VMoB3 (Amm2)

This crystal was built from V2B3 (Cmcm) by making a 1 + 1 superlattice of V and Mo (001) planes.

Method
r2SCAN: meta-GGA DFT (our DFT code), gave the structure
HSE06: hybrid DFT (our DFT code), relaxed for itself
RPA@r2SCAN: random-phase approximation (VASP), at the r2SCAN geometry

Computing times, on virtual CPUs of a shared AMD EPYC server
Method | k-points | One run
r2SCAN (our DFT code) | 11×11×11 | 2.2 min on 1 CPU
r2SCAN (GPAW) | 11×11×11 | not given
r2SCAN+SOC (our DFT code) | 11×11×11 | 4.5 min on 2 CPUs
HSE06 (our DFT code) | 10×10×10 | 2.2 min on 8 CPUs
RPA@r2SCAN (VASP) | n/a | not given
One run is the wall time to compute the 10-atom cell from scratch, at fixed geometry with those k-points, plus any analysis of its bands, orbitals and charges, which differs between methods. The RPA's time for a cell covers about twenty starts of its program, on the primitive cell and several k-meshes, which count as one run.

The RPA's numerical error is about 5 meV per atom in a crystal with a clear gap and 15 in one without, or at times three times that, so it doesn't resolve smaller differences. HSE06 tends to make a metal's bands too wide and its moments too large, so a GGA is often nearer to measurement. The density of states is a broadened average over interpolated bands, and can be 20% or more from the value at the Fermi level itself.

Structure
data_VMoB3
_symmetry_space_group_name_H-M 'Amm2'
_symmetry_Int_Tables_number 38
_cell_length_a 3.029
_cell_length_b 3.099
_cell_length_c 18.749
_cell_angle_alpha 90
_cell_angle_beta 90
_cell_angle_gamma 90
loop_
_atom_site_label
_atom_site_fract_x
_atom_site_fract_y
_atom_site_fract_z
B1 0 0 0.616
B2 0.5 0 0.381
B3 0 0 0.5245
B4 0.5 0 0.4785
B5 0 0 0.3295
B6 0.5 0 0.6669
Mo1 0 0 0.9293
V1 0.5 0 0.0715
Mo2 0 0 0.2048
V2 0.5 0 0.798

Properties
Property | r2SCAN | HSE06 | RPA@r2SCAN
Formation energy (eV/atom) | −0.632 | −0.666 | −0.587
Volume per atom (Å³) | 8.80 | 8.66 | n/a
Density of states within 0.4 eV of E_F (states/eV per atom) | 0.37 | 0.28 | n/a

It has no band gap in r2SCAN, and the states at the Fermi level are mainly V d and Mo d. It has none in HSE06 either.

Stability
At 0 K, the machine-learned potential MACE-MPA-0 finds no imaginary vibration in a supercell of 40 atoms.